Crystal record: Ba2Y2S5 (Ima2)

This crystal was modelled from Ba2Lu2O5 (Ima2) by replacing O by S, then replacing Lu by Y.

We optimised the atoms and lattice with plane-wave PBEsol in VASP, keeping the symmetry. We then ran the hybrid HSE06 (VASP) on the result. For comparison we relaxed it with the machine-learned potential PET-OMAD-S.

Computing times, on virtual CPUs of a shared AMD EPYC server
Method | k-points | One run
PBEsol (VASP) | 3×3×3 | not given
r2SCAN (GPAW) | 3×3×3 | 16 min on 8 CPUs
B3LYP (VASP) | 2×2×2 | not given
HSE06 (VASP) | 2×2×2 | not given
PET-OMAD-S | n/a | under 1 s on 1 CPU
One run is the wall time to compute the 18-atom cell from scratch, at fixed geometry with those k-points, plus any analysis of its bands, orbitals and charges, which differs between methods.

The formation energy's elemental references include the S8 molecule.

The crystal is orthorhombic (Ima2). Its primitive cell in fractional coordinates:
a, b, c = 7.171, 7.605, 11.026 Å; α, β, γ = 69.83°, 71.02°, 90°
S 0.6559 0.8553 0.5
S 0.1559 0.1447 0.5
S 0.2619 0.759 0.9669
S 0.2288 0.241 0.0331
S 0.7288 0.2259 0.0331
S 0.7619 0.7741 0.9669
S 0.5871 0.2122 0.724
S 0.3111 0.7878 0.276
S 0.8111 0.4363 0.276
S 0.0871 0.5637 0.724
Ba 0.1038 0.1347 0.7963
Ba 0.9001 0.8653 0.2037
Ba 0.4001 0.431 0.2037
Ba 0.6038 0.569 0.7963
Y 0.489 0 0
Y 0.989 0.5 0
Y 0.2915 0.8269 0.5
Y 0.7915 0.1731 0.5

Property | Method and value
Band gap (eV) | PBEsol gives 1.82, HSE06 gives 2.90
Formation energy (eV/atom) | PBEsol gives −2.084, PET-OMAD-S gives −2.075
Volume per atom (Å³) | PBEsol gives 29.41, PET-OMAD-S gives 29.50
Bulk modulus (GPa) | PET-OMAD-S gives 47
Harmonic-mean electron mass (m_e) | PBEsol gives 0.447

In PBEsol the gap is direct; the valence edge is mainly S p; the conduction edge is mainly Y d.

At 0 K, PET-OMAD-S finds no imaginary vibration in a supercell of 72 atoms.